Relaxed structures: PtNi4CuAl4

Films of PtNi4CuAl4 with (010) faces were cut to different thicknesses. Each has the bulk's composition, and bare surfaces. Indices refer to the conventional cell of the ordered crystal (Amm2). The in-plane lattice was held at the bulk's, and all atoms relaxed.

PtNi4CuAl4 (Amm2), relaxed in PBEsol:
{"group": "Amm2", "cell": {"a": 3.34, "b": 3.808, "c": 19.017}, "sites": [["Al", "2a", 0, 0, 0.194], ["Al", "2a", 0, 0, 0.4101], ["Al", "2a", 0, 0, 0.5938], ["Al", "2a", 0, 0, 0.8018], ["Cu", "2a", 0, 0, 0.0008], ["Ni", "2b", 0.5, 0, 0.0988], ["Ni", "2b", 0.5, 0, 0.5016], ["Ni", "2b", 0.5, 0, 0.6964], ["Ni", "2b", 0.5, 0, 0.9025], ["Pt", "2b", 0.5, 0, 0.3001]]}

The (010) surface of PtNi4CuAl4 (Amm2), 3.8 Å film, relaxed in r2SCAN:
20
Lattice="19.0541 0 0 0 3.3384 0 0 0 14.9039" pbc="T T F"
Al 5.793 0 6.339
Cu 9.559 0 6.45
Pt 3.797 1.669 6.365
Al 1.767 0 6.454
Ni 7.65 1.669 6.547
Al 13.34 0 6.564
Al 17.176 0 6.584
Ni 11.428 1.669 6.663
Ni 15.289 1.669 6.706
Ni 18.999 1.669 6.719
Ni 1.9 1.669 8.241
Ni 5.762 1.669 8.198
Ni 9.472 1.669 8.185
Al 3.813 0 8.34
Al 7.649 0 8.32
Al 11.294 0 8.449
Ni 17.177 1.669 8.357
Cu 0.032 0 8.454
Pt 13.324 1.669 8.539
Al 15.32 0 8.564

The (010) surface of PtNi4CuAl4 (Amm2), 3.8 Å film, relaxed in PBEsol:
20
Lattice="19.0173 0 0 0 3.3396 0 0 0 14.9039" pbc="T T F"
Al 5.787 0 6.328
Al 1.762 0 6.435
Pt 3.792 1.67 6.381
Cu 9.539 0 6.462
Al 13.313 0 6.547
Al 17.142 0 6.561
Ni 7.641 1.67 6.567
Ni 11.398 1.67 6.681
Ni 15.258 1.67 6.717
Ni 18.963 1.67 6.712
Ni 1.89 1.67 8.223
Ni 5.749 1.67 8.187
Ni 9.454 1.67 8.192
Al 7.633 0 8.343
Ni 17.15 1.67 8.337
Cu 0.03 0 8.442
Al 3.805 0 8.357
Al 11.27 0 8.469
Pt 13.301 1.67 8.523
Al 15.295 0 8.576

The (010) surface of PtNi4CuAl4 (Amm2), 5.7 Å film, relaxed in r2SCAN:
30
Lattice="19.0541 0 0 0 3.3384 0 0 0 16.8078" pbc="T T F"
Al 13.355 0 6.348
Al 1.763 0 6.442
Al 5.782 0 6.425
Al 17.219 0 6.456
Pt 3.79 1.669 6.513
Cu 9.522 0 6.567
Ni 11.418 1.669 6.633
Ni 15.313 1.669 6.586
Ni 19.011 1.669 6.648
Ni 7.633 1.669 6.671
Al 3.771 0 8.404
Al 7.684 0 8.404
Al 11.304 0 8.404
Al 15.353 0 8.404
Cu 19.032 0 8.404
Ni 1.811 1.669 8.404
Ni 5.772 1.669 8.404
Ni 9.509 1.669 8.404
Pt 13.362 1.669 8.404
Ni 17.18 1.669 8.404
Ni 7.633 1.669 10.137
Cu 9.522 0 10.241
Ni 11.418 1.669 10.175
Ni 15.313 1.669 10.222
Ni 19.011 1.669 10.159
Pt 3.79 1.669 10.295
Al 1.763 0 10.365
Al 5.782 0 10.383
Al 17.219 0 10.351
Al 13.355 0 10.459

The (010) surface of PtNi4CuAl4 (Amm2), 5.7 Å film, relaxed in PBEsol:
30
Lattice="19.0173 0 0 0 3.3396 0 0 0 16.8078" pbc="T T F"
Al 13.324 0 6.345
Al 1.758 0 6.435
Al 5.774 0 6.407
Al 17.191 0 6.45
Pt 3.785 1.67 6.519
Cu 9.5 0 6.566
Ni 11.389 1.67 6.643
Ni 15.284 1.67 6.599
Ni 7.618 1.67 6.679
Ni 18.978 1.67 6.66
Al 3.767 0 8.404
Al 7.674 0 8.404
Al 11.274 0 8.404
Al 15.324 0 8.404
Cu 18.999 0 8.404
Ni 1.812 1.67 8.404
Ni 5.757 1.67 8.404
Ni 9.488 1.67 8.404
Pt 13.334 1.67 8.404
Ni 17.152 1.67 8.404
Ni 7.618 1.67 10.129
Ni 18.978 1.67 10.148
Cu 9.5 0 10.241
Ni 11.389 1.67 10.164
Ni 15.284 1.67 10.209
Pt 3.785 1.67 10.289
Al 1.758 0 10.372
Al 5.774 0 10.401
Al 17.191 0 10.358
Al 13.324 0 10.463

The (010) surface of PtNi4CuAl4 (Amm2), 7.6 Å film, relaxed in r2SCAN:
40
Lattice="19.0541 0 0 0 3.3384 0 0 0 18.7117" pbc="T T F"
Al 5.811 0 6.334
Al 13.347 0 6.342
Al 1.731 0 6.398
Pt 3.792 1.669 6.429
Al 17.215 0 6.462
Cu 9.537 0 6.575
Ni 15.305 1.669 6.611
Ni 7.641 1.669 6.666
Ni 11.431 1.669 6.652
Ni 18.998 1.669 6.677
Al 3.777 0 8.286
Al 7.713 0 8.391
Al 11.29 0 8.419
Al 15.334 0 8.397
Cu 19.035 0 8.428
Ni 1.845 1.669 8.391
Ni 5.774 1.669 8.385
Ni 9.509 1.669 8.435
Pt 13.35 1.669 8.461
Ni 17.162 1.669 8.452
Al 1.763 0 10.293
Al 5.807 0 10.315
Cu 9.508 0 10.284
Al 17.24 0 10.32
Pt 3.823 1.669 10.25
Ni 7.634 1.669 10.26
Ni 11.372 1.669 10.321
Ni 15.301 1.669 10.327
Ni 19.036 1.669 10.277
Al 13.304 0 10.425
Ni 9.471 1.669 12.035
Ni 17.168 1.669 12.046
Cu 0.01 0 12.136
Ni 1.904 1.669 12.06
Ni 5.778 1.669 12.101
Al 7.688 0 12.25
Al 11.258 0 12.314
Pt 13.319 1.669 12.282
Al 3.82 0 12.369
Al 15.338 0 12.378

The (010) surface of PtNi4CuAl4 (Amm2), 7.6 Å film, relaxed in PBEsol:
40
Lattice="19.0173 0 0 0 3.3396 0 0 0 18.7117" pbc="T T F"
Al 5.802 0 6.325
Al 13.315 0 6.335
Al 1.727 0 6.4
Pt 3.786 1.67 6.444
Al 17.187 0 6.459
Cu 9.514 0 6.574
Ni 15.275 1.67 6.621
Ni 7.628 1.67 6.674
Ni 11.4 1.67 6.657
Ni 18.966 1.67 6.694
Al 3.772 0 8.298
Al 7.702 0 8.394
Al 11.262 0 8.418
Al 15.304 0 8.4
Cu 19 0 8.437
Ni 1.843 1.67 8.398
Ni 5.76 1.67 8.39
Ni 9.49 1.67 8.432
Pt 13.322 1.67 8.455
Ni 17.133 1.67 8.452
Al 1.754 0 10.294
Al 5.796 0 10.312
Cu 9.492 0 10.275
Al 17.21 0 10.318
Pt 3.813 1.67 10.257
Ni 7.624 1.67 10.259
Ni 11.351 1.67 10.314
Ni 15.269 1.67 10.322
Ni 18.999 1.67 10.279
Al 13.281 0 10.414
Ni 9.457 1.67 12.018
Ni 17.137 1.67 12.038
Cu 0.006 0 12.138
Ni 1.891 1.67 12.054
Ni 5.766 1.67 12.091
Al 7.678 0 12.253
Al 11.236 0 12.312
Pt 13.295 1.67 12.268
Al 3.806 0 12.377
Al 15.311 0 12.386
